Relaxed structures: Ge2Si3C5

One point defect at a time was put into Ge2Si3C5: C vacancy (site 2 of 5); C-on-Ge antisite (site 1 of 2). The perfect cell has 40 atoms. Its lattice was held, and the atoms relaxed.

A neutral C vacancy (site 2 of 5) in Ge2Si3C5 (P3m1), 40-atom cell, spin-polarized, relaxed in PBE (GPAW):
{"group": "P3m1", "cell": {"a": 6.33, "c": 12.957}, "sites": [["C", "1b", "1/3", "2/3", 0.5583], ["C", "1b", "1/3", "2/3", 0.9479], ["C", "1c", "2/3", "1/3", 0.1411], ["C", "1c", "2/3", "1/3", 0.7533], ["C", "3d", 0.0011, 0.5006, 0.3485], ["C", "3d", 0.1667, 0.3334, 0.7531], ["C", "3d", 0.1672, 0.3343, 0.1406], ["C", "3d", 0.3334, 0.1667, 0.9482], ["C", "3d", 0.3337, 0.1668, 0.5595], ["Ge", "1a", 0, 0, 0.1964], ["Ge", "1b", "1/3", "2/3", 0.4031], ["Ge", "3d", 0.0003, 0.5001, 0.1947], ["Ge", "3d", 0.3262, 0.1631, 0.4031], ["Si", "1b", "1/3", "2/3", 0.8009], ["Si", "1c", "2/3", "1/3", 0.6054], ["Si", "1c", "2/3", "1/3", 0.9954], ["Si", "3d", 0.1664, 0.3328, 0.9951], ["Si", "3d", 0.1667, 0.3335, 0.6059], ["Si", "3d", 0.3337, 0.1668, 0.8009]]}

A neutral C-on-Ge antisite (site 1 of 2) in Ge2Si3C5 (P3m1), 40-atom cell, relaxed in PBE (GPAW):
{"group": "P3m1", "cell": {"a": 6.33, "c": 12.957}, "sites": [["C", "1a", 0, 0, 0.1513], ["C", "1a", 0, 0, 0.7515], ["C", "1b", "1/3", "2/3", 0.3487], ["C", "1c", "2/3", "1/3", 0.4038], ["C", "1c", "2/3", "1/3", 0.5361], ["C", "1c", "2/3", "1/3", 0.9476], ["C", "3d", 0.1664, 0.3328, 0.9483], ["C", "3d", 0.1668, 0.3335, 0.5577], ["C", "3d", 0.3769, 0.1884, 0.3581], ["C", "3d", 0.5003, 0.0006, 0.1414], ["C", "3d", 0.5016, 0.0032, 0.7495], ["Ge", "1b", "1/3", "2/3", 0.1952], ["Ge", "3d", 0.1681, 0.3362, 0.4038], ["Ge", "3d", 0.3421, 0.171, 0.201], ["Si", "1a", 0, 0, 0.6041], ["Si", "1a", 0, 0, 0.9993], ["Si", "1c", "2/3", "1/3", 0.7998], ["Si", "3d", 0.1662, 0.3325, 0.7989], ["Si", "3d", 0.5003, 0.0006, 0.9957], ["Si", "3d", 0.5017, 0.0034, 0.5998]]}
